Relaxed structures: Fe3Pt2Ni3

One point defect at a time was put into Fe3Pt2Ni3: Fe vacancy (site 1 of 3); Fe-on-Ni antisite (next to 4 Fe, 4 Ni and 4 Pt). The perfect cell has 32 atoms. Its lattice was held, and the atoms relaxed.

Fe3Pt2Ni3 (Pmmm), spin-polarized, relaxed in r2SCAN:
{"group": "Pmmm", "cell": {"a": 3.665, "b": 3.675, "c": 7.385}, "sites": [["Fe", "1b", 0.5, 0, 0], ["Fe", "1e", 0, 0.5, 0], ["Fe", "1g", 0, 0.5, 0.5], ["Ni", "1d", 0.5, 0, 0.5], ["Ni", "2t", 0.5, 0.5, 0.2554], ["Pt", "2q", 0, 0, 0.2526]]}

A neutral Fe vacancy (site 1 of 3) in Fe3Pt2Ni3 (Pmmm), 32-atom cell, spin-polarized, relaxed in r2SCAN:
{"group": "Fmmm", "cell": {"a": 7.351, "b": 14.659, "c": 14.769}, "sites": [["Fe", "4b", 0, 0, 0.5], ["Fe", "8c", 0, 0.25, 0.25], ["Fe", "8h", 0, 0.2488, 0], ["Fe", "8i", 0, 0, 0.2524], ["Fe", "16o", 0.2379, 0.1208, 0], ["Ni", "16k", 0.25, 0.1263, 0.25], ["Ni", "16m", 0, 0.125, 0.3743], ["Ni", "16m", 0, 0.1255, 0.1298], ["Pt", "16j", 0.25, 0.25, 0.1247], ["Pt", "16n", 0.2463, 0, 0.1259]]}

A neutral Fe vacancy (site 1 of 3) in Fe3Pt2Ni3 (Pmmm), 32-atom cell, spin-polarized, relaxed in PBEsol:
{"group": "Fmmm", "cell": {"a": 7.279, "b": 14.462, "c": 14.648}, "sites": [["Fe", "4b", 0, 0, 0.5], ["Fe", "8c", 0, 0.25, 0.25], ["Fe", "8h", 0, 0.2485, 0], ["Fe", "8i", 0, 0, 0.2528], ["Fe", "16o", 0.2414, 0.1226, 0], ["Ni", "16k", 0.25, 0.1258, 0.25], ["Ni", "16m", 0, 0.125, 0.3753], ["Ni", "16m", 0, 0.1254, 0.1285], ["Pt", "16j", 0.25, 0.25, 0.1245], ["Pt", "16n", 0.2455, 0, 0.1246]]}

A neutral Fe-on-Ni antisite (next to 4 Fe, 4 Ni and 4 Pt) in Fe3Pt2Ni3 (Pmmm), 32-atom cell, spin-polarized, relaxed in r2SCAN:
{"group": "Fmmm", "cell": {"a": 7.351, "b": 14.659, "c": 14.769}, "sites": [["Fe", "4b", 0, 0, 0.5], ["Fe", "8c", 0, 0.25, 0.25], ["Fe", "8i", 0, 0, 0.2524], ["Fe", "16k", 0.25, 0.1244, 0.25], ["Fe", "16o", 0.2482, 0.1259, 0], ["Ni", "4a", 0, 0, 0], ["Ni", "8h", 0, 0.2497, 0], ["Ni", "16j", 0.25, 0.25, 0.1226], ["Ni", "16n", 0.2477, 0, 0.1227], ["Pt", "16m", 0, 0.1249, 0.1242], ["Pt", "16m", 0, 0.1263, 0.3765]]}

A neutral Fe-on-Ni antisite (next to 4 Fe, 4 Ni and 4 Pt) in Fe3Pt2Ni3 (Pmmm), 32-atom cell, spin-polarized, relaxed in PBEsol:
{"group": "Fmmm", "cell": {"a": 7.279, "b": 14.462, "c": 14.648}, "sites": [["Fe", "4a", 0, 0, 0], ["Fe", "8c", 0, 0.25, 0.25], ["Fe", "8i", 0, 0, 0.2485], ["Fe", "16k", 0.25, 0.1247, 0.25], ["Fe", "16o", 0.2493, 0.1256, 0.5], ["Ni", "4b", 0, 0, 0.5], ["Ni", "8h", 0, 0.2497, 0.5], ["Ni", "16j", 0.25, 0.25, 0.1242], ["Ni", "16n", 0.2491, 0, 0.3765], ["Pt", "16m", 0, 0.1247, 0.3749], ["Pt", "16m", 0, 0.1257, 0.1242]]}
